Relaxed structures: TaSiCSn

One point defect at a time was put into TaSiCSn: Si-on-C antisite; Ta vacancy; Sn vacancy. The perfect cell has 32 atoms. Its lattice was held, and the atoms relaxed.

A neutral Si-on-C antisite in TaSiCSn (Pmm2), 32-atom cell, relaxed in PBE (VASP):
{"group": "Fmm2", "cell": {"a": 11.985, "b": 12.404, "c": 14.691}, "sites": [["C", "4a", 0, 0, 0.5104], ["C", "8b", 0.25, 0.25, 0.4942], ["C", "8c", 0, 0.2405, 0.9939], ["C", "8d", 0.2464, 0, 0.9902], ["Si", "4a", 0, 0, 0.8027], ["Si", "8d", 0.116, 0, 0.4299], ["Si", "8d", 0.1912, 0, 0.8705], ["Si", "16e", 0.125, 0.2385, 0.4233], ["Sn", "8c", 0, 0.1128, 0.0997], ["Sn", "8c", 0, 0.1348, 0.6019], ["Sn", "16e", 0.2435, 0.1241, 0.0952], ["Ta", "16e", 0.127, 0.1171, 0.2746], ["Ta", "16e", 0.1344, 0.1618, 0.7634]]}

A neutral Ta vacancy in TaSiCSn (Pmm2), 32-atom cell, relaxed in PBE (VASP):
{"group": "Fmm2", "cell": {"a": 11.985, "b": 12.404, "c": 14.691}, "sites": [["C", "16e", 0.1235, 0.1286, 0.9801], ["C", "16e", 0.1257, 0.1201, 0.4892], ["Si", "8c", 0, 0.1133, 0.4163], ["Si", "8c", 0, 0.161, 0.9101], ["Si", "16e", 0.2477, 0.1208, 0.412], ["Sn", "8d", 0.1213, 0, 0.0821], ["Sn", "8d", 0.1243, 0, 0.6035], ["Sn", "16e", 0.1259, 0.2487, 0.5907], ["Ta", "4a", 0, 0, 0.259], ["Ta", "8b", 0.25, 0.25, 0.2621], ["Ta", "8c", 0, 0.2277, 0.2615], ["Ta", "8d", 0.233, 0, 0.2602]]}

A neutral Sn vacancy in TaSiCSn (Pmm2), 32-atom cell, relaxed in PBE (VASP):
{"group": "Fmm2", "cell": {"a": 11.985, "b": 12.404, "c": 14.691}, "sites": [["C", "8c", 0, 0.0642, 0.3576], ["C", "8c", 0, 0.1235, 0.8493], ["C", "16e", 0.2486, 0.1258, 0.3596], ["Si", "16e", 0.1245, 0.1136, 0.2858], ["Si", "16e", 0.1278, 0.1486, 0.7868], ["Sn", "4a", 0, 0, 0.9574], ["Sn", "8b", 0.25, 0.25, 0.4638], ["Sn", "8c", 0, 0.1359, 0.5009], ["Sn", "8d", 0.2491, 0, 0.9625], ["Ta", "8d", 0.1262, 0, 0.1312], ["Ta", "8d", 0.1347, 0, 0.6383], ["Ta", "16e", 0.13, 0.2421, 0.1352]]}
